Relaxed structures: In2Ga2S3Se

In In2Ga2S3Se, one S atom in 12 (site 3 of 3) was replaced by Cl or Br. All runs used one cell of 32 atoms, in which the atoms and the lattice relaxed.

In2Ga2S3Se (P3m1), relaxed in PBE+D3(BJ) (GPAW):
{"group": "P3m1", "cell": {"a": 3.764, "c": 16.081}, "sites": [["Ga", "1a", 0, 0, 0.8325], ["Ga", "1c", "2/3", "1/3", 0.3399], ["In", "1a", 0, 0, 0.6696], ["In", "1c", "2/3", "1/3", 0.1774], ["S", "1a", 0, 0, 0.4037], ["S", "1c", "2/3", "1/3", 0.592], ["S", "1c", "2/3", "1/3", 0.8963], ["Se", "1a", 0, 0, 0.0886]]}

Cl substituting for S (site 3 of 3) in In2Ga2S3Se (P3m1), 1 in 12, spin-polarized, relaxed in PBE+D3(BJ) (GPAW):
{"group": "P3m1", "cell": {"a": 7.548, "c": 16.025}, "sites": [["Cl", "1a", 0, 0, 0.4103], ["Ga", "1a", 0, 0, 0.6621], ["Ga", "1c", "2/3", "1/3", 0.1673], ["Ga", "3d", 0.1661, 0.3323, 0.1621], ["Ga", "3d", 0.5003, 0.0006, 0.661], ["In", "1a", 0, 0, 0.825], ["In", "1c", "2/3", "1/3", 0.3308], ["In", "3d", 0.1771, 0.3543, 0.3259], ["In", "3d", 0.5004, 0.0009, 0.8242], ["S", "1a", 0, 0, 0.1007], ["S", "1c", "2/3", "1/3", 0.5968], ["S", "3d", 0.1661, 0.3322, 0.5976], ["S", "3d", 0.5005, 0.0011, 0.4107], ["S", "3d", 0.502, 0.004, 0.1027], ["Se", "1c", "2/3", "1/3", 0.914], ["Se", "3d", 0.167, 0.334, 0.9134]]}

Br substituting for S (site 3 of 3) in In2Ga2S3Se (P3m1), 1 in 12, spin-polarized, relaxed in PBE+D3(BJ) (GPAW):
{"group": "P3m1", "cell": {"a": 7.561, "c": 16.091}, "sites": [["Br", "1a", 0, 0, 0.4187], ["Ga", "1a", 0, 0, 0.6639], ["Ga", "1c", "2/3", "1/3", 0.1665], ["Ga", "3d", 0.1662, 0.3323, 0.1601], ["Ga", "3d", 0.5007, 0.0013, 0.6623], ["In", "1a", 0, 0, 0.8261], ["In", "1c", "2/3", "1/3", 0.3295], ["In", "3d", 0.1775, 0.3551, 0.3235], ["In", "3d", 0.5008, 0.0016, 0.825], ["S", "1a", 0, 0, 0.0995], ["S", "1c", "2/3", "1/3", 0.5979], ["S", "3d", 0.1662, 0.3325, 0.5998], ["S", "3d", 0.5002, 0.0004, 0.4084], ["S", "3d", 0.5023, 0.0045, 0.1017], ["Se", "1c", "2/3", "1/3", 0.9146], ["Se", "3d", 0.1672, 0.3344, 0.9136]]}
